Relaxed structures: BSe

In BSe, every Se atom was replaced by S or Te. Each began in the structure of BSe, and the atoms and the lattice relaxed within its symmetry.

BSe (P-3m1), relaxed in r2SCAN+D3(BJ) (VASP):
{"group": "P-3m1", "cell": {"a": 3.252, "c": 7.153}, "sites": [["B", "2c", 0, 0, 0.1174], ["Se", "2d", "1/3", "2/3", 0.7541]]}

BSe (P-3m1), relaxed in rev-vdW-DF2 (VASP):
{"group": "P-3m1", "cell": {"a": 3.269, "c": 7.139}, "sites": [["B", "2c", 0, 0, 0.1176], ["Se", "2d", "1/3", "2/3", 0.2484]]}

BSe (P-3m1), relaxed in LDA (Quantum ESPRESSO):
{"group": "P-3m1", "cell": {"a": 3.215, "c": 7.056}, "sites": [["B", "2c", 0, 0, 0.1183], ["Se", "2d", "1/3", "2/3", 0.7522]]}

BSe (P-3m1), relaxed in r2SCAN+D4 (VASP):
{"group": "P-3m1", "cell": {"a": 3.254, "c": 7.205}, "sites": [["B", "2c", 0, 0, 0.1166], ["Se", "2d", "1/3", "2/3", 0.7558]]}

BSe (P-3m1), relaxed in SCAN+rVV10 (VASP):
{"group": "P-3m1", "cell": {"a": 3.248, "c": 7.251}, "sites": [["B", "2c", 0, 0, 0.1155], ["Se", "2d", "1/3", "2/3", 0.2423]]}

BS (P-3m1), relaxed in rev-vdW-DF2 (VASP) (doubtful: two programs disagree under rev-vdW-DF2):
{"group": "P-3m1", "cell": {"a": 3.052, "c": 6.79}, "sites": [["B", "2c", 0, 0, 0.125], ["S", "2d", "1/3", "2/3", 0.7509]]}

BS (P-3m1), relaxed in LDA (Quantum ESPRESSO):
{"group": "P-3m1", "cell": {"a": 3.011, "c": 6.886}, "sites": [["B", "2c", 0, 0, 0.1226], ["S", "2d", "1/3", "2/3", 0.2432]]}

BS (P-3m1), relaxed in r2SCAN+D4 (VASP):
{"group": "P-3m1", "cell": {"a": 3.046, "c": 6.923}, "sites": [["B", "2c", 0, 0, 0.1226], ["S", "2d", "1/3", "2/3", 0.2428]]}

BTe (P-3m1), relaxed in r2SCAN+D3(BJ) (VASP):
{"group": "P-3m1", "cell": {"a": 3.569, "c": 7.632}, "sites": [["B", "2c", 0, 0, 0.1098], ["Te", "2d", "1/3", "2/3", 0.2438]]}

BTe (P-3m1), relaxed in rev-vdW-DF2 (VASP):
{"group": "P-3m1", "cell": {"a": 3.585, "c": 7.576}, "sites": [["B", "2c", 0, 0, 0.1104], ["Te", "2d", "1/3", "2/3", 0.7528]]}

BTe (P-3m1), relaxed in LDA (Quantum ESPRESSO):
{"group": "P-3m1", "cell": {"a": 3.531, "c": 7.533}, "sites": [["B", "2c", 0, 0, 0.1104], ["Te", "2d", "1/3", "2/3", 0.7548]]}

BTe (P-3m1), relaxed in r2SCAN+D4 (VASP):
{"group": "P-3m1", "cell": {"a": 3.571, "c": 7.701}, "sites": [["B", "2c", 0, 0, 0.1088], ["Te", "2d", "1/3", "2/3", 0.2417]]}

BTe (P-3m1), relaxed in SCAN+rVV10 (VASP):
{"group": "P-3m1", "cell": {"a": 3.565, "c": 7.663}, "sites": [["B", "2c", 0, 0, 0.1092], ["Te", "2d", "1/3", "2/3", 0.757]]}

BTe (P-3m1), held on the lattice of BSe, relaxed in r2SCAN+D3(BJ) (VASP) (doubtful: two programs disagree under rev-vdW-DF2):
{"group": "P-3m1", "cell": {"a": 3.252, "c": 7.155}, "sites": [["B", "2c", 0, 0, 0.1147], ["Te", "2d", "1/3", "2/3", 0.7346]]}

BTe (P-3m1), held on the lattice of BSe, relaxed in rev-vdW-DF2 (VASP) (doubtful: two programs disagree under rev-vdW-DF2):
{"group": "P-3m1", "cell": {"a": 3.269, "c": 7.122}, "sites": [["B", "2c", 0, 0, 0.115], ["Te", "2d", "1/3", "2/3", 0.7302]]}

BTe (P-3m1), held on the lattice of BSe, relaxed in LDA (Quantum ESPRESSO):
{"group": "P-3m1", "cell": {"a": 3.215, "c": 7.055}, "sites": [["B", "2c", 0, 0, 0.1152], ["Te", "2d", "1/3", "2/3", 0.2698]]}

BTe (P-3m1), held on the lattice of BSe, relaxed in r2SCAN+D4 (VASP):
{"group": "P-3m1", "cell": {"a": 3.254, "c": 7.206}, "sites": [["B", "2c", 0, 0, 0.1141], ["Te", "2d", "1/3", "2/3", 0.264]]}
